Relaxed structures: Ga4AsSb3

In Ga4AsSb3, every Ga atom was replaced by B, Al or In. Each began in the structure of Ga4AsSb3, and the atoms and the lattice relaxed within its symmetry.

Ga4AsSb3 (R3m), relaxed in HSE06 (our DFT code):
{"group": "R3m", "cell": {"a": 4.266, "c": 41.775}, "sites": [["As", "3a", 0, 0, 0.4377], ["Ga", "3a", 0, 0, 0.001], ["Ga", "3a", 0, 0, 0.2488], ["Ga", "3a", 0, 0, 0.4967], ["Ga", "3a", 0, 0, 0.7533], ["Sb", "3a", 0, 0, 0.1854], ["Sb", "3a", 0, 0, 0.6896], ["Sb", "3a", 0, 0, 0.9375]]}

B4AsSb3 (R3m), relaxed in r2SCAN (our DFT code):
{"group": "R3m", "cell": {"a": 3.637, "c": 35.614}, "sites": [["As", "3a", 0, 0, 0.5615], ["B", "3a", 0, 0, 0.2465], ["B", "3a", 0, 0, 0.5035], ["B", "3a", 0, 0, 0.7513], ["B", "3a", 0, 0, 0.9991], ["Sb", "3a", 0, 0, 0.0627], ["Sb", "3a", 0, 0, 0.3106], ["Sb", "3a", 0, 0, 0.8149]]}

B4AsSb3 (R3m), relaxed in PBEsol (our DFT code):
{"group": "R3m", "cell": {"a": 3.619, "c": 35.449}, "sites": [["As", "3a", 0, 0, 0.4384], ["B", "3a", 0, 0, 0.0009], ["B", "3a", 0, 0, 0.2487], ["B", "3a", 0, 0, 0.4965], ["B", "3a", 0, 0, 0.7535], ["Sb", "3a", 0, 0, 0.1851], ["Sb", "3a", 0, 0, 0.6895], ["Sb", "3a", 0, 0, 0.9373]]}

B4AsSb3 (R3m), relaxed in HSE06 (our DFT code):
{"group": "R3m", "cell": {"a": 3.622, "c": 35.476}, "sites": [["As", "3a", 0, 0, 0.4385], ["B", "3a", 0, 0, 0.0009], ["B", "3a", 0, 0, 0.2488], ["B", "3a", 0, 0, 0.4965], ["B", "3a", 0, 0, 0.7535], ["Sb", "3a", 0, 0, 0.1852], ["Sb", "3a", 0, 0, 0.6894], ["Sb", "3a", 0, 0, 0.9373]]}

B4AsSb3 (R3m), relaxed in LDA (CP2K):
{"group": "R3m", "cell": {"a": 3.596, "c": 35.186}, "sites": [["As", "3a", 0, 0, 0.5616], ["B", "3a", 0, 0, 0.2465], ["B", "3a", 0, 0, 0.5035], ["B", "3a", 0, 0, 0.7513], ["B", "3a", 0, 0, 0.999], ["Sb", "3a", 0, 0, 0.0627], ["Sb", "3a", 0, 0, 0.3105], ["Sb", "3a", 0, 0, 0.8149]]}

Al4AsSb3 (R3m), relaxed in HSE06 (our DFT code):
{"group": "R3m", "cell": {"a": 4.277, "c": 41.954}, "sites": [["Al", "3a", 0, 0, 0.0011], ["Al", "3a", 0, 0, 0.2487], ["Al", "3a", 0, 0, 0.4962], ["Al", "3a", 0, 0, 0.7536], ["As", "3a", 0, 0, 0.4374], ["Sb", "3a", 0, 0, 0.1852], ["Sb", "3a", 0, 0, 0.69], ["Sb", "3a", 0, 0, 0.9376]]}

In4AsSb3 (R3m), relaxed in HSE06 (our DFT code):
{"group": "R3m", "cell": {"a": 4.555, "c": 44.626}, "sites": [["As", "3a", 0, 0, 0.5627], ["In", "3a", 0, 0, 0.2467], ["In", "3a", 0, 0, 0.5033], ["In", "3a", 0, 0, 0.7512], ["In", "3a", 0, 0, 0.999], ["Sb", "3a", 0, 0, 0.0624], ["Sb", "3a", 0, 0, 0.3103], ["Sb", "3a", 0, 0, 0.8145]]}

Al4AsSb3 (R3m), held on the lattice of Ga4AsSb3, relaxed in r2SCAN (our DFT code):
{"group": "R3m", "cell": {"a": 4.261, "c": 41.712}, "sites": [["Al", "3a", 0, 0, 0.0012], ["Al", "3a", 0, 0, 0.2487], ["Al", "3a", 0, 0, 0.4961], ["Al", "3a", 0, 0, 0.7537], ["As", "3a", 0, 0, 0.4373], ["Sb", "3a", 0, 0, 0.1852], ["Sb", "3a", 0, 0, 0.6901], ["Sb", "3a", 0, 0, 0.9376]]}

Al4AsSb3 (R3m), held on the lattice of Ga4AsSb3, relaxed in PBEsol (our DFT code):
{"group": "R3m", "cell": {"a": 4.247, "c": 41.581}, "sites": [["Al", "3a", 0, 0, 0.0012], ["Al", "3a", 0, 0, 0.2487], ["Al", "3a", 0, 0, 0.4961], ["Al", "3a", 0, 0, 0.7538], ["As", "3a", 0, 0, 0.4371], ["Sb", "3a", 0, 0, 0.1852], ["Sb", "3a", 0, 0, 0.6902], ["Sb", "3a", 0, 0, 0.9377]]}

Al4AsSb3 (R3m), held on the lattice of Ga4AsSb3, relaxed in HSE06 (our DFT code):
{"group": "R3m", "cell": {"a": 4.266, "c": 41.775}, "sites": [["Al", "3a", 0, 0, 0.2463], ["Al", "3a", 0, 0, 0.5038], ["Al", "3a", 0, 0, 0.7512], ["Al", "3a", 0, 0, 0.9988], ["As", "3a", 0, 0, 0.5627], ["Sb", "3a", 0, 0, 0.0624], ["Sb", "3a", 0, 0, 0.31], ["Sb", "3a", 0, 0, 0.8148]]}

Al4AsSb3 (R3m), held on the lattice of Ga4AsSb3, relaxed in LDA (CP2K):
{"group": "R3m", "cell": {"a": 4.213, "c": 41.232}, "sites": [["Al", "3a", 0, 0, 0.0012], ["Al", "3a", 0, 0, 0.2488], ["Al", "3a", 0, 0, 0.4963], ["Al", "3a", 0, 0, 0.7536], ["As", "3a", 0, 0, 0.4372], ["Sb", "3a", 0, 0, 0.1853], ["Sb", "3a", 0, 0, 0.69], ["Sb", "3a", 0, 0, 0.9376]]}
